Relaxed structures: GeSn3S5Se3

Biaxial strain was applied to GeSn3S5Se3 in the (001) plane. Positive strain is tensile. Indices refer to the conventional cell of the ordered crystal (Pm). The atoms and the rest of the lattice relaxed, so that the only stress is the imposed one.

GeSn3S5Se3 (Pm), -0.8% biaxial strain in the (001) plane, relaxed in PBE+D3(BJ) (VASP):
{"group": "Pm", "cell": {"a": 6.305, "b": 3.647, "c": 11.77, "beta": 90.16}, "sites": [["Ge", "1a", 0.0033, 0, 0.5032], ["S", "1a", 0.3159, 0, 0.6257], ["S", "1b", 0.1556, 0.5, 0.3854], ["S", "1b", 0.1678, 0.5, 0.8723], ["S", "1b", 0.8341, 0.5, 0.1237], ["S", "1b", 0.8476, 0.5, 0.622], ["Se", "1a", 0.3327, 0, 0.1403], ["Se", "1a", 0.6633, 0, 0.8572], ["Se", "1a", 0.6823, 0, 0.3693], ["Sn", "1a", 0.9997, 0, 0.9971], ["Sn", "1b", 0.4984, 0.5, 0.5046], ["Sn", "1b", 0.4994, 0.5, 0.9993]]}

GeSn3S5Se3 (Pm), +0.8% biaxial strain in the (001) plane, relaxed in PBE+D3(BJ) (VASP):
{"group": "Pm", "cell": {"a": 6.406, "b": 3.706, "c": 11.588, "beta": 90.27}, "sites": [["Ge", "1a", 0.0032, 0, 0.5035], ["S", "1a", 0.3163, 0, 0.6259], ["S", "1b", 0.1549, 0.5, 0.3851], ["S", "1b", 0.1679, 0.5, 0.872], ["S", "1b", 0.8347, 0.5, 0.1238], ["S", "1b", 0.8471, 0.5, 0.6227], ["Se", "1a", 0.3335, 0, 0.1409], ["Se", "1a", 0.6631, 0, 0.8565], ["Se", "1a", 0.6819, 0, 0.369], ["Sn", "1a", 0, 0, 0.997], ["Sn", "1b", 0.4977, 0.5, 0.5044], ["Sn", "1b", 0.4997, 0.5, 0.9993]]}

GeSn3S5Se3 (Pm), +1.6% biaxial strain in the (001) plane, relaxed in PBE+D3(BJ) (VASP):
{"group": "Pm", "cell": {"a": 6.457, "b": 3.736, "c": 11.481, "beta": 90.28}, "sites": [["Ge", "1a", 0.0032, 0, 0.5037], ["S", "1a", 0.3164, 0, 0.6263], ["S", "1b", 0.1547, 0.5, 0.3848], ["S", "1b", 0.1681, 0.5, 0.8717], ["S", "1b", 0.8348, 0.5, 0.124], ["S", "1b", 0.8467, 0.5, 0.6232], ["Se", "1a", 0.3337, 0, 0.1415], ["Se", "1a", 0.6632, 0, 0.8559], ["Se", "1a", 0.6818, 0, 0.3687], ["Sn", "1a", 0.0001, 0, 0.9969], ["Sn", "1b", 0.4974, 0.5, 0.5043], ["Sn", "1b", 0.4999, 0.5, 0.9992]]}

GeSn3S5Se3 (Pm), +1.6% biaxial strain in the (001) plane, other dimensions held, relaxed in PBE+D3(BJ) (VASP):
{"group": "Pm", "cell": {"a": 6.457, "b": 3.736, "c": 11.683, "beta": 90.22}, "sites": [["Ge", "1a", 0.0034, 0, 0.5036], ["S", "1a", 0.3165, 0, 0.6244], ["S", "1b", 0.1552, 0.5, 0.3866], ["S", "1b", 0.1678, 0.5, 0.8737], ["S", "1b", 0.8341, 0.5, 0.1221], ["S", "1b", 0.8468, 0.5, 0.6213], ["Se", "1a", 0.3335, 0, 0.1391], ["Se", "1a", 0.6634, 0, 0.8582], ["Se", "1a", 0.682, 0, 0.3707], ["Sn", "1a", 0.9999, 0, 0.9971], ["Sn", "1b", 0.4977, 0.5, 0.5042], ["Sn", "1b", 0.4996, 0.5, 0.999]]}
